Relaxed structures: InGaAsSb

The amount of Se in InGaAsSb was varied, by putting it in place of one As atom in cells of 28 and 16 atoms. In each cell the atoms and the lattice relaxed.

Se substituting for As in InGaAsSb (R3m), 14.3% Se, relaxed in PBE (GPAW):
{"group": "R3", "cell": {"a": 11.711, "c": 21.471}, "sites": [["As", "9b", 0.0456, 0.8093, 0.7514], ["As", "9b", 0.1435, 0.431, 0.085], ["Ga", "3a", 0, 0, 0.7195], ["Ga", "9b", 0.0465, 0.809, 0.3857], ["Ga", "9b", 0.1331, 0.4163, 0.7187], ["In", "3a", 0, 0, 0.212], ["In", "9b", 0.0477, 0.8091, 0.8755], ["In", "9b", 0.142, 0.4302, 0.2092], ["Sb", "3a", 0, 0, 0.5945], ["Sb", "9b", 0.0492, 0.8087, 0.2601], ["Sb", "9b", 0.1441, 0.4302, 0.5941], ["Se", "3a", 0, 0, 0.0848]]}

Se substituting for As in InGaAsSb (R3m), 25% Se, relaxed in PBE (GPAW):
{"group": "R3m", "cell": {"a": 8.888, "c": 21.495}, "sites": [["As", "9b", 0.0014, 0.5007, 0.1293], ["Ga", "3a", 0, 0, 0.4949], ["Ga", "9b", 0.0135, 0.5067, 0.4956], ["In", "3a", 0, 0, 0.0018], ["In", "9b", 0.1682, 0.3363, 0.3387], ["Sb", "3a", 0, 0, 0.6198], ["Sb", "9b", 0.1684, 0.3369, 0.9544], ["Se", "3a", 0, 0, 0.1294]]}
